Cu5Zn6 (Immm)

The starting structure is a calculated one from the Alexandria database (agm003292826).

Method
The geometry is from r2SCAN (our DFT code, 500 eV cutoff) under symmetry constraints. Single-point runs followed with the hybrid HSE06 (our DFT code). Values from PBEsol (our DFT code) and the machine-learned potential PET-OMAD-S follow a separate relaxation.

Computing times, on virtual CPUs of a shared Intel Xeon server
Method | k-points | One run
r2SCAN (our DFT code) | 8×8×8 | 2.9 min on 2 CPUs
r2SCAN (GPAW) | 8×8×8 | not given
PBEsol (our DFT code) | 8×8×8 | 3.9 min on 1 CPU
r2SCAN (our DFT code, second run) | 8×8×8 | 3.2 min on 1 CPU
HSE06 (our DFT code) | 8×8×8 | 2.3 min on 16 CPUs
HSE12s (our DFT code) | 8×8×8 | 2 min on 16 CPUs
PET-OMAD-S | n/a | 1.7 s on 1 CPU
One run is the wall time to compute the 11-atom cell from scratch, at fixed geometry with those k-points, plus any analysis of its bands, orbitals and charges, which differs between methods.

HSE06 tends to make a metal's bands too wide and its moments too large, so a GGA is often nearer to measurement. The density of states is a broadened average over interpolated bands, and can be 20% or more from the value at the Fermi level itself. The k-mesh alone can make changes of about 3% in the density of states, so its trend here is hardly resolved.

Structure
Orthorhombic, Immm (No. 71), with a = 4.014 Å, b = 6.011 Å, c = 11.881 Å
Cu 2a (0, 0, 0), 4i (0, 0, 0.3177), 4j (1/2, 0, 0.1638)
Zn 4h (0, 0.223, 1/2), 8l (0, 0.271, 0.1543)

Properties
Property | Method and value
Formation energy (eV/atom) | r2SCAN gives −0.077, PBEsol gives −0.070, PET-OMAD-S gives −0.083
Volume per atom (Å³) | r2SCAN gives 13.03, PBEsol gives 12.83, PET-OMAD-S gives 12.83
Bulk modulus (GPa) | PBEsol gives 121, PET-OMAD-S gives 115
Density of states within 0.4 eV of E_F (states/eV per atom) | r2SCAN gives 0.28, HSE06 gives 0.24, PBEsol gives 0.27
Highest phonon at Γ (cm⁻¹) | PBEsol gives 243, PET-OMAD-S gives 241

It has no band gap in r2SCAN. It has none in HSE06 or HSE12s either.

Stability
At 0 K, PBEsol finds no imaginary vibration at the zone centre.